Relaxed structures: TaNbMo4

In TaNbMo4, every Nb atom was replaced by Ti, Hf or W. Each began in the structure of TaNbMo4, and the atoms and the lattice relaxed within its symmetry.

TaNbMo4 (P-3m1), relaxed in PBEsol (our DFT code):
{"group": "P-3m1", "cell": {"a": 4.471, "c": 5.536}, "sites": [["Mo", "2d", "1/3", "2/3", 0.1694], ["Mo", "2d", "1/3", "2/3", 0.67], ["Nb", "1b", 0, 0, 0.5], ["Ta", "1a", 0, 0, 0]]}

TaNbMo4 (P-3m1), relaxed in optB88-vdW (VASP):
{"group": "P-3m1", "cell": {"a": 4.52, "c": 5.592}, "sites": [["Mo", "2d", "1/3", "2/3", 0.1695], ["Mo", "2d", "1/3", "2/3", 0.6709], ["Nb", "1b", 0, 0, 0.5], ["Ta", "1a", 0, 0, 0]]}

TaNbMo4 (P-3m1), relaxed in GAM (VASP):
{"group": "P-3m1", "cell": {"a": 4.521, "c": 5.58}, "sites": [["Mo", "2d", "1/3", "2/3", 0.1702], ["Mo", "2d", "1/3", "2/3", 0.6712], ["Nb", "1b", 0, 0, 0.5], ["Ta", "1a", 0, 0, 0]]}

TaTiMo4 (P-3m1), relaxed in PBEsol (our DFT code):
{"group": "P-3m1", "cell": {"a": 4.423, "c": 5.532}, "sites": [["Mo", "2d", "1/3", "2/3", 0.1737], ["Mo", "2d", "1/3", "2/3", 0.67], ["Ta", "1a", 0, 0, 0], ["Ti", "1b", 0, 0, 0.5]]}

TaTiMo4 (P-3m1), relaxed in optB88-vdW (VASP):
{"group": "P-3m1", "cell": {"a": 4.463, "c": 5.591}, "sites": [["Mo", "2d", "1/3", "2/3", 0.1742], ["Mo", "2d", "1/3", "2/3", 0.6698], ["Ta", "1a", 0, 0, 0], ["Ti", "1b", 0, 0, 0.5]]}

TaTiMo4 (P-3m1), relaxed in GAM (VASP):
{"group": "P-3m1", "cell": {"a": 4.475, "c": 5.583}, "sites": [["Mo", "2d", "1/3", "2/3", 0.1734], ["Mo", "2d", "1/3", "2/3", 0.6719], ["Ta", "1a", 0, 0, 0], ["Ti", "1b", 0, 0, 0.5]]}

TaHfMo4 (P-3m1), relaxed in PBEsol (our DFT code):
{"group": "P-3m1", "cell": {"a": 4.465, "c": 5.684}, "sites": [["Hf", "1b", 0, 0, 0.5], ["Mo", "2d", "1/3", "2/3", 0.1693], ["Mo", "2d", "1/3", "2/3", 0.6769], ["Ta", "1a", 0, 0, 0]]}

TaHfMo4 (P-3m1), relaxed in optB88-vdW (VASP):
{"group": "P-3m1", "cell": {"a": 4.5, "c": 5.763}, "sites": [["Hf", "1b", 0, 0, 0.5], ["Mo", "2d", "1/3", "2/3", 0.1696], ["Mo", "2d", "1/3", "2/3", 0.6772], ["Ta", "1a", 0, 0, 0]]}

TaHfMo4 (P-3m1), relaxed in GAM (VASP):
{"group": "P-3m1", "cell": {"a": 4.524, "c": 5.732}, "sites": [["Hf", "1b", 0, 0, 0.5], ["Mo", "2d", "1/3", "2/3", 0.1705], ["Mo", "2d", "1/3", "2/3", 0.6787], ["Ta", "1a", 0, 0, 0]]}

TaWMo4 (P-3m1), relaxed in PBEsol (our DFT code):
{"group": "P-3m1", "cell": {"a": 4.461, "c": 5.472}, "sites": [["Mo", "2d", "1/3", "2/3", 0.1705], ["Mo", "2d", "1/3", "2/3", 0.6679], ["Ta", "1a", 0, 0, 0], ["W", "1b", 0, 0, 0.5]]}

TaWMo4 (P-3m1), relaxed in optB88-vdW (VASP):
{"group": "P-3m1", "cell": {"a": 4.502, "c": 5.524}, "sites": [["Mo", "2d", "1/3", "2/3", 0.1705], ["Mo", "2d", "1/3", "2/3", 0.6679], ["Ta", "1a", 0, 0, 0], ["W", "1b", 0, 0, 0.5]]}

TaWMo4 (P-3m1), relaxed in GAM (VASP):
{"group": "P-3m1", "cell": {"a": 4.498, "c": 5.519}, "sites": [["Mo", "2d", "1/3", "2/3", 0.1716], ["Mo", "2d", "1/3", "2/3", 0.6685], ["Ta", "1a", 0, 0, 0], ["W", "1b", 0, 0, 0.5]]}

TaHfMo4 (P-3m1), held on the lattice of TaNbMo4, relaxed in r2SCAN (our DFT code):
{"group": "P-3m1", "cell": {"a": 4.503, "c": 5.573}, "sites": [["Hf", "1b", 0, 0, 0.5], ["Mo", "2d", "1/3", "2/3", 0.1705], ["Mo", "2d", "1/3", "2/3", 0.6773], ["Ta", "1a", 0, 0, 0]]}

TaHfMo4 (P-3m1), held on the lattice of TaNbMo4, relaxed in PBEsol (our DFT code):
{"group": "P-3m1", "cell": {"a": 4.471, "c": 5.536}, "sites": [["Hf", "1b", 0, 0, 0.5], ["Mo", "2d", "1/3", "2/3", 0.1696], ["Mo", "2d", "1/3", "2/3", 0.6757], ["Ta", "1a", 0, 0, 0]]}

TaHfMo4 (P-3m1), held on the lattice of TaNbMo4, relaxed in optB88-vdW (VASP):
{"group": "P-3m1", "cell": {"a": 4.52, "c": 5.592}, "sites": [["Hf", "1b", 0, 0, 0.5], ["Mo", "2d", "1/3", "2/3", 0.1701], ["Mo", "2d", "1/3", "2/3", 0.6762], ["Ta", "1a", 0, 0, 0]]}

TaHfMo4 (P-3m1), held on the lattice of TaNbMo4, relaxed in GAM (VASP):
{"group": "P-3m1", "cell": {"a": 4.521, "c": 5.58}, "sites": [["Hf", "1b", 0, 0, 0.5], ["Mo", "2d", "1/3", "2/3", 0.1709], ["Mo", "2d", "1/3", "2/3", 0.6773], ["Ta", "1a", 0, 0, 0]]}
